Relaxed structures: AuCu

A uniaxial stress strained AuCu along [110]. Positive strain is tensile. The atoms and the rest of the lattice relaxed, so that the only stress is the imposed one.

AuCu (P4/mmm), relaxed in WC (GPAW):
{"group": "P4/mmm", "cell": {"a": 2.832, "c": 3.607}, "sites": [["Au", "1d", 0.5, 0.5, 0.5], ["Cu", "1a", 0, 0, 0]]}

AuCu (P4/mmm), relaxed in vdW-DF3-opt2 (Quantum ESPRESSO):
{"group": "P4/mmm", "cell": {"a": 2.842, "c": 3.596}, "sites": [["Au", "1d", 0.5, 0.5, 0.5], ["Cu", "1a", 0, 0, 0]]}

AuCu (P4/mmm), relaxed in TPSS (VASP):
{"group": "P4/mmm", "cell": {"a": 2.833, "c": 3.61}, "sites": [["Au", "1d", 0.5, 0.5, 0.5], ["Cu", "1a", 0, 0, 0]]}

AuCu (P4/mmm), relaxed in rev-vdW-DF2 (CP2K):
{"group": "P4/mmm", "cell": {"a": 2.826, "c": 3.697}, "sites": [["Au", "1d", 0.5, 0.5, 0.5], ["Cu", "1a", 0, 0, 0]]}

AuCu (P4/mmm), -0.8% uniaxial strain along [110], relaxed in r2SCAN (our DFT code):
{"group": "Cmmm", "cell": {"a": 3.98, "b": 4.014, "c": 3.631}, "sites": [["Au", "2c", 0, 0.5, 0.5], ["Cu", "2a", 0, 0, 0]]}

AuCu (P4/mmm), -0.8% uniaxial strain along [110], relaxed in PBEsol (our DFT code):
{"group": "Cmmm", "cell": {"a": 3.924, "b": 3.959, "c": 3.653}, "sites": [["Au", "2c", 0, 0.5, 0.5], ["Cu", "2a", 0, 0, 0]]}

AuCu (P4/mmm), -0.8% uniaxial strain along [110], relaxed in WC (GPAW):
{"group": "Cmmm", "cell": {"a": 3.974, "b": 4.006, "c": 3.632}, "sites": [["Au", "2c", 0, 0.5, 0.5], ["Cu", "2a", 0, 0, 0]]}

AuCu (P4/mmm), -0.8% uniaxial strain along [110], relaxed in vdW-DF3-opt2 (Quantum ESPRESSO):
{"group": "Cmmm", "cell": {"a": 3.987, "b": 4.02, "c": 3.62}, "sites": [["Au", "2c", 0, 0.5, 0.5], ["Cu", "2a", 0, 0, 0]]}

AuCu (P4/mmm), -0.8% uniaxial strain along [110], relaxed in TPSS (VASP):
{"group": "Cmmm", "cell": {"a": 3.975, "b": 4.009, "c": 3.633}, "sites": [["Au", "2c", 0, 0.5, 0.5], ["Cu", "2a", 0, 0, 0]]}

AuCu (P4/mmm), -0.8% uniaxial strain along [110], relaxed in rev-vdW-DF2 (CP2K):
{"group": "Cmmm", "cell": {"a": 3.965, "b": 4.005, "c": 3.716}, "sites": [["Au", "2c", 0, 0.5, 0.5], ["Cu", "2a", 0, 0, 0]]}

AuCu (P4/mmm), +0.8% uniaxial strain along [110], relaxed in r2SCAN (our DFT code):
{"group": "Cmmm", "cell": {"a": 4.011, "b": 4.044, "c": 3.584}, "sites": [["Au", "2c", 0, 0.5, 0.5], ["Cu", "2a", 0, 0, 0]]}

AuCu (P4/mmm), +0.8% uniaxial strain along [110], relaxed in PBEsol (our DFT code):
{"group": "Cmmm", "cell": {"a": 3.961, "b": 3.988, "c": 3.599}, "sites": [["Au", "2c", 0, 0.5, 0.5], ["Cu", "2a", 0, 0, 0]]}

AuCu (P4/mmm), +0.8% uniaxial strain along [110], relaxed in WC (GPAW):
{"group": "Cmmm", "cell": {"a": 4.005, "b": 4.038, "c": 3.582}, "sites": [["Au", "2c", 0, 0.5, 0.5], ["Cu", "2a", 0, 0, 0]]}

AuCu (P4/mmm), +0.8% uniaxial strain along [110], relaxed in vdW-DF3-opt2 (Quantum ESPRESSO):
{"group": "Cmmm", "cell": {"a": 4.023, "b": 4.051, "c": 3.568}, "sites": [["Au", "2c", 0, 0.5, 0.5], ["Cu", "2a", 0, 0, 0]]}

AuCu (P4/mmm), +0.8% uniaxial strain along [110], relaxed in TPSS (VASP):
{"group": "Cmmm", "cell": {"a": 4.008, "b": 4.039, "c": 3.585}, "sites": [["Au", "2c", 0, 0.5, 0.5], ["Cu", "2a", 0, 0, 0]]}

AuCu (P4/mmm), +0.8% uniaxial strain along [110], relaxed in rev-vdW-DF2 (CP2K):
{"group": "Cmmm", "cell": {"a": 4.0, "b": 4.029, "c": 3.668}, "sites": [["Au", "2c", 0, 0.5, 0.5], ["Cu", "2a", 0, 0, 0]]}

AuCu (P4/mmm), +1.6% uniaxial strain along [110], relaxed in r2SCAN (our DFT code):
{"group": "Cmmm", "cell": {"a": 4.076, "b": 4.079, "c": 3.492}, "sites": [["Au", "2c", 0, 0.5, 0.5], ["Cu", "2a", 0, 0, 0]]}

AuCu (P4/mmm), +1.6% uniaxial strain along [110], relaxed in vdW-DF3-opt2 (Quantum ESPRESSO):
{"group": "Cmmm", "cell": {"a": 4.083, "b": 4.089, "c": 3.477}, "sites": [["Au", "2c", 0, 0.5, 0.5], ["Cu", "2a", 0, 0, 0]]}

AuCu (P4/mmm), +1.6% uniaxial strain along [110], relaxed in TPSS (VASP):
{"group": "Cmmm", "cell": {"a": 4.063, "b": 4.072, "c": 3.505}, "sites": [["Au", "2c", 0, 0.5, 0.5], ["Cu", "2a", 0, 0, 0]]}

AuCu (P4/mmm), +1.6% uniaxial strain along [110], other dimensions held, relaxed in r2SCAN (our DFT code):
{"group": "Cmmm", "cell": {"a": 4.012, "b": 4.076, "c": 3.608}, "sites": [["Au", "2c", 0, 0.5, 0.5], ["Cu", "2a", 0, 0, 0]]}

AuCu (P4/mmm), +1.6% uniaxial strain along [110], other dimensions held, relaxed in PBEsol (our DFT code):
{"group": "Cmmm", "cell": {"a": 3.956, "b": 4.019, "c": 3.629}, "sites": [["Au", "2c", 0, 0.5, 0.5], ["Cu", "2a", 0, 0, 0]]}

AuCu (P4/mmm), +1.6% uniaxial strain along [110], other dimensions held, relaxed in WC (GPAW):
{"group": "Cmmm", "cell": {"a": 4.006, "b": 4.07, "c": 3.607}, "sites": [["Au", "2c", 0, 0.5, 0.5], ["Cu", "2a", 0, 0, 0]]}

AuCu (P4/mmm), +1.6% uniaxial strain along [110], other dimensions held, relaxed in vdW-DF3-opt2 (Quantum ESPRESSO):
{"group": "Cmmm", "cell": {"a": 4.019, "b": 4.083, "c": 3.596}, "sites": [["Au", "2c", 0, 0.5, 0.5], ["Cu", "2a", 0, 0, 0]]}

AuCu (P4/mmm), +1.6% uniaxial strain along [110], other dimensions held, relaxed in TPSS (VASP):
{"group": "Cmmm", "cell": {"a": 4.007, "b": 4.072, "c": 3.61}, "sites": [["Au", "2c", 0, 0.5, 0.5], ["Cu", "2a", 0, 0, 0]]}

AuCu (P4/mmm), +1.6% uniaxial strain along [110], other dimensions held, relaxed in rev-vdW-DF2 (CP2K):
{"group": "Cmmm", "cell": {"a": 3.997, "b": 4.061, "c": 3.697}, "sites": [["Au", "2c", 0, 0.5, 0.5], ["Cu", "2a", 0, 0, 0]]}
